Relaxed structures: TaTi2C3

In TaTi2C3, every Ti atom was replaced by Nb or Hf. Each began in the structure of TaTi2C3, and the atoms and the lattice relaxed within its symmetry.

TaTi2C3 (Immm), relaxed in PBE (VASP):
{"group": "Immm", "cell": {"a": 3.106, "b": 4.384, "c": 9.304}, "sites": [["C", "2b", 0, 0.5, 0.5], ["C", "4j", 0, 0.5, 0.1686], ["Ta", "2c", 0, 0, 0.5], ["Ti", "4i", 0, 0, 0.1678]]}

TaNb2C3 (Immm), relaxed in PBE (VASP):
{"group": "Immm", "cell": {"a": 3.168, "b": 4.483, "c": 9.508}, "sites": [["C", "2b", 0, 0.5, 0.5], ["C", "4j", 0, 0.5, 0.1645], ["Nb", "4i", 0, 0, 0.1682], ["Ta", "2c", 0, 0, 0.5]]}

TaHf2C3 (Immm), held on the lattice of TaTi2C3, relaxed in PBE (VASP):
{"group": "Immm", "cell": {"a": 3.106, "b": 4.384, "c": 9.304}, "sites": [["C", "2b", 0, 0.5, 0.5], ["C", "4j", 0, 0.5, 0.163], ["Hf", "4i", 0, 0, 0.1674], ["Ta", "2c", 0, 0, 0.5]]}
